Relaxed structures: HfO2

In HfO2, one Hf atom in 16 was replaced by V, W or Bi. All runs used one cell of 48 atoms, in which the atoms and the lattice relaxed.

HfO2 (P42/nmc), relaxed in r2SCAN+D3(BJ)-ATM:
{"group": "P4_2/nmc", "origin": 2, "cell": {"a": 3.572, "c": 5.187}, "sites": [["Hf", "2a", 0.25, 0.75, 0.25], ["O", "4d", 0.25, 0.25, 0.0525]]}

V substituting for Hf in HfO2 (P42/nmc), 1 in 16, spin-polarized, relaxed in HSE06:
{"group": "I-42m", "cell": {"a": 10.1, "c": 10.457}, "sites": [["Hf", "2b", 0, 0, 0.5], ["Hf", "4c", 0, 0.5, 0], ["Hf", "8i", 0.2403, 0.2403, 0.0006], ["Hf", "16j", 0.0084, 0.2505, 0.2609], ["O", "8i", 0.1096, 0.1096, 0.9125], ["O", "8i", 0.1122, 0.1122, 0.6594], ["O", "8i", 0.1304, 0.1304, 0.4096], ["O", "8i", 0.1444, 0.1444, 0.1604], ["O", "16j", 0.1122, 0.366, 0.5981], ["O", "16j", 0.12, 0.3603, 0.8507], ["V", "2a", 0, 0, 0]]}

V substituting for Hf in HfO2 (P42/nmc), 1 in 16, spin-polarized, relaxed in PBEsol:
{"group": "I-42m", "cell": {"a": 10.069, "c": 10.373}, "sites": [["Hf", "2b", 0, 0, 0.5], ["Hf", "4c", 0, 0.5, 0], ["Hf", "8i", 0.2428, 0.2428, 0.0016], ["Hf", "16j", 0.007, 0.2506, 0.2576], ["O", "8i", 0.1107, 0.1107, 0.9103], ["O", "8i", 0.1187, 0.1187, 0.6565], ["O", "8i", 0.1278, 0.1278, 0.4066], ["O", "8i", 0.1422, 0.1422, 0.1575], ["O", "16j", 0.114, 0.3703, 0.601], ["O", "16j", 0.124, 0.3607, 0.8523], ["V", "2a", 0, 0, 0]]}

V substituting for Hf in HfO2 (P42/nmc), 1 in 16, spin-polarized, relaxed in r2SCAN:
{"group": "I-42m", "cell": {"a": 10.099, "c": 10.47}, "sites": [["Hf", "2b", 0, 0, 0.5], ["Hf", "4c", 0, 0.5, 0], ["Hf", "8i", 0.2407, 0.2407, 0.0008], ["Hf", "16j", 0.008, 0.2504, 0.2602], ["O", "8i", 0.1103, 0.1103, 0.9121], ["O", "8i", 0.1128, 0.1128, 0.6596], ["O", "8i", 0.1301, 0.1301, 0.41], ["O", "8i", 0.1436, 0.1436, 0.1603], ["O", "16j", 0.1126, 0.3663, 0.5976], ["O", "16j", 0.1204, 0.3607, 0.85], ["V", "2a", 0, 0, 0]]}

V substituting for Hf in HfO2 (P42/nmc), 1 in 16, spin-polarized, relaxed in r2SCAN+D3(BJ)-ATM:
{"group": "I-42m", "cell": {"a": 10.083, "c": 10.433}, "sites": [["Hf", "2b", 0, 0, 0.5], ["Hf", "4c", 0, 0.5, 0], ["Hf", "8i", 0.2413, 0.2413, 0.001], ["Hf", "16j", 0.0077, 0.2505, 0.2593], ["O", "8i", 0.1105, 0.1105, 0.9115], ["O", "8i", 0.1145, 0.1145, 0.6588], ["O", "8i", 0.1295, 0.1295, 0.4091], ["O", "8i", 0.1429, 0.1429, 0.1593], ["O", "16j", 0.1131, 0.3675, 0.5986], ["O", "16j", 0.1214, 0.3608, 0.8506], ["V", "2a", 0, 0, 0]]}

W substituting for Hf in HfO2 (P42/nmc), 1 in 16, spin-polarized, relaxed in HSE06:
{"group": "I-42m", "cell": {"a": 10.101, "c": 10.314}, "sites": [["Hf", "2b", 0, 0, 0.5], ["Hf", "4c", 0, 0.5, 0], ["Hf", "8i", 0.2487, 0.2487, 0.9991], ["Hf", "16j", 0.0006, 0.2488, 0.2499], ["O", "8i", 0.121, 0.121, 0.898], ["O", "8i", 0.1239, 0.1239, 0.3978], ["O", "8i", 0.1268, 0.1268, 0.6485], ["O", "8i", 0.127, 0.127, 0.1451], ["O", "16j", 0.1231, 0.3758, 0.6003], ["O", "16j", 0.1277, 0.3709, 0.85], ["W", "2a", 0, 0, 0]]}

W substituting for Hf in HfO2 (P42/nmc), 1 in 16, spin-polarized, relaxed in PBEsol:
{"group": "I-42m", "cell": {"a": 10.077, "c": 10.28}, "sites": [["Hf", "2b", 0, 0, 0.5], ["Hf", "4c", 0, 0.5, 0], ["Hf", "8i", 0.2489, 0.2489, 0.9991], ["Hf", "16j", 0.0005, 0.2488, 0.2497], ["O", "8i", 0.1211, 0.1211, 0.8978], ["O", "8i", 0.1237, 0.1237, 0.3973], ["O", "8i", 0.1267, 0.1267, 0.1445], ["O", "8i", 0.1274, 0.1274, 0.6481], ["O", "16j", 0.1232, 0.3761, 0.6009], ["O", "16j", 0.1281, 0.3708, 0.8504], ["W", "2a", 0, 0, 0]]}

W substituting for Hf in HfO2 (P42/nmc), 1 in 16, spin-polarized, relaxed in r2SCAN:
{"group": "I-42m", "cell": {"a": 10.105, "c": 10.357}, "sites": [["Hf", "2b", 0, 0, 0.5], ["Hf", "4c", 0, 0.5, 0], ["Hf", "8i", 0.2485, 0.2485, 0.9992], ["Hf", "16j", 0.0008, 0.2489, 0.2503], ["O", "8i", 0.1211, 0.1211, 0.8996], ["O", "8i", 0.1244, 0.1244, 0.3998], ["O", "8i", 0.1261, 0.1261, 0.6503], ["O", "8i", 0.1277, 0.1277, 0.1472], ["O", "16j", 0.1227, 0.3751, 0.5987], ["O", "16j", 0.1271, 0.3709, 0.8484], ["W", "2a", 0, 0, 0]]}

W substituting for Hf in HfO2 (P42/nmc), 1 in 16, spin-polarized, relaxed in r2SCAN+D3(BJ)-ATM:
{"group": "I-42m", "cell": {"a": 10.09, "c": 10.326}, "sites": [["Hf", "2b", 0, 0, 0.5], ["Hf", "4c", 0, 0.5, 0], ["Hf", "8i", 0.2487, 0.2487, 0.9992], ["Hf", "16j", 0.0007, 0.2489, 0.2502], ["O", "8i", 0.1212, 0.1212, 0.8989], ["O", "8i", 0.1242, 0.1242, 0.399], ["O", "8i", 0.1264, 0.1264, 0.6495], ["O", "8i", 0.1275, 0.1275, 0.1464], ["O", "16j", 0.1229, 0.3754, 0.5994], ["O", "16j", 0.1273, 0.371, 0.8491], ["W", "2a", 0, 0, 0]]}

Bi substituting for Hf in HfO2 (P42/nmc), 1 in 16, spin-polarized, relaxed in HSE06:
{"group": "I-42m", "cell": {"a": 10.157, "c": 10.437}, "sites": [["Bi", "2a", 0, 0, 0], ["Hf", "2b", 0, 0, 0.5], ["Hf", "4c", 0, 0.5, 0], ["Hf", "8i", 0.2488, 0.2488, 0.5025], ["Hf", "16j", 0.0005, 0.2514, 0.2531], ["O", "8i", 0.1222, 0.1222, 0.6505], ["O", "8i", 0.126, 0.126, 0.4027], ["O", "8i", 0.1293, 0.1293, 0.8948], ["O", "8i", 0.1319, 0.1319, 0.1553], ["O", "16j", 0.1211, 0.3761, 0.8485], ["O", "16j", 0.122, 0.3715, 0.598]]}

Bi substituting for Hf in HfO2 (P42/nmc), 1 in 16, spin-polarized, relaxed in PBEsol:
{"group": "I-42m", "cell": {"a": 10.135, "c": 10.398}, "sites": [["Bi", "2a", 0, 0, 0], ["Hf", "2b", 0, 0, 0.5], ["Hf", "4c", 0, 0.5, 0], ["Hf", "8i", 0.2484, 0.2484, 0.5021], ["Hf", "16j", 0.0001, 0.2514, 0.7474], ["O", "8i", 0.122, 0.122, 0.6493], ["O", "8i", 0.1261, 0.1261, 0.4015], ["O", "8i", 0.1308, 0.1308, 0.1544], ["O", "8i", 0.1311, 0.1311, 0.8925], ["O", "16j", 0.1206, 0.3775, 0.8492], ["O", "16j", 0.123, 0.3717, 0.5987]]}

Bi substituting for Hf in HfO2 (P42/nmc), 1 in 16, spin-polarized, relaxed in r2SCAN:
{"group": "I-42m", "cell": {"a": 10.161, "c": 10.471}, "sites": [["Bi", "2a", 0, 0, 0], ["Hf", "2b", 0, 0, 0.5], ["Hf", "4c", 0, 0.5, 0], ["Hf", "8i", 0.2485, 0.2485, 0.5023], ["Hf", "16j", 0, 0.2514, 0.7473], ["O", "8i", 0.1223, 0.1223, 0.6512], ["O", "8i", 0.1259, 0.1259, 0.4035], ["O", "8i", 0.1305, 0.1305, 0.8948], ["O", "8i", 0.1313, 0.1313, 0.1563], ["O", "16j", 0.1209, 0.377, 0.8472], ["O", "16j", 0.1226, 0.3718, 0.5967]]}

Bi substituting for Hf in HfO2 (P42/nmc), 1 in 16, spin-polarized, relaxed in r2SCAN+D3(BJ)-ATM:
{"group": "I-42m", "cell": {"a": 10.146, "c": 10.439}, "sites": [["Bi", "2a", 0, 0, 0], ["Hf", "2b", 0, 0, 0.5], ["Hf", "4c", 0, 0.5, 0], ["Hf", "8i", 0.2485, 0.2485, 0.5022], ["Hf", "16j", 0, 0.2514, 0.2526], ["O", "8i", 0.1224, 0.1224, 0.6506], ["O", "8i", 0.1259, 0.1259, 0.4028], ["O", "8i", 0.1304, 0.1304, 0.8942], ["O", "8i", 0.1312, 0.1312, 0.1556], ["O", "16j", 0.121, 0.3769, 0.8478], ["O", "16j", 0.1227, 0.3718, 0.5974]]}
